ZnScPdNi (F-43m)

This crystal was derived from MgScPdNi (F-43m) by replacing Mg by Zn.

Method
Structure relaxed by PBEsol in the program VASP. Relaxed separately: the hybrid HSE06 (VASP), the machine-learned potential PET-OMat-S and r2SCAN (VASP).

Computing times, on virtual CPUs of a shared Intel Xeon server
Method | k-points | One run
PBEsol (VASP) | 10×10×10 | 47 s on 1 CPU
r2SCAN (VASP) | 10×10×10 | 2.7 min on 1 CPU
r2SCAN-L (VASP) | 10×10×10 | 2.3 min on 1 CPU
HSE06 (VASP) | 8×8×8 | 8.3 min on 16 CPUs
RPA@r2SCAN (VASP) | n/a | 55 min on 16 CPUs
PET-OMat-S | n/a | under 1 s on 1 CPU
One run is the wall time to compute the 4-atom cell from scratch, at fixed geometry with those k-points, plus any analysis of its bands, orbitals and charges, which differs between methods. HSE06 (VASP) takes its exact exchange from every second k-point along each axis. The RPA's time for a cell covers about twenty starts of its program, on the primitive cell and several k-meshes, which count as one run.

A machine-learned potential finds that this structure, once disturbed, distorts and gains at least 6 meV per atom. The properties listed below are for a state with no moment on Ni. The Fermi velocity is from interpolated bands, which at times puts it 10 to 20% too low. HSE06 tends to make a metal's bands too wide and its moments too large, so a GGA is often nearer to measurement. The density of states is a broadened average over interpolated bands, and can be 20% or more from the value at the Fermi level itself.

Structure
data_ZnScPdNi
_symmetry_space_group_name_H-M 'F-43m'
_symmetry_Int_Tables_number 216
_cell_length_a 6.133
_cell_length_b 6.133
_cell_length_c 6.133
_cell_angle_alpha 90
_cell_angle_beta 90
_cell_angle_gamma 90
loop_
_atom_site_label
_atom_site_fract_x
_atom_site_fract_y
_atom_site_fract_z
Zn1 0 0 0.5
Sc1 0 0 0
Ni1 0.25 0.25 0.25
Pd1 0.25 0.25 0.75

Stability
At 0 K, PBEsol finds almost no stiffness against one strain. The RPA's numerical error is about 5 meV per atom in a crystal with a clear gap and 15 in one without, or at times three times that, so it doesn't resolve smaller differences. Its formation energies count from magnetic elements whose own energies can be 0.1 to 0.2 eV per atom off. In RPA@r2SCAN (VASP), at the PBEsol geometry and so with some strain energy, this crystal's formation energy from the elements is −0.583 eV/atom.

Properties
Property | PBEsol | HSE06 | PET-OMat-S | r2SCAN
Formation energy (eV/atom) | −0.574 | −0.655 | −0.576 | −0.575
Volume per atom (Å³) | 14.41 | 14.95 | 15.06 | 14.73
Density of states at E_F (states/eV per atom) | 0.66 | 0.48 | n/a | 0.64
Highest phonon at Γ (cm⁻¹) | 249 | n/a | 239 | n/a
Mean Fermi velocity (10⁵ m/s) | 5.1 | 7.0 | n/a | 5.3

It has no band gap in PBEsol. It has none in HSE06 either.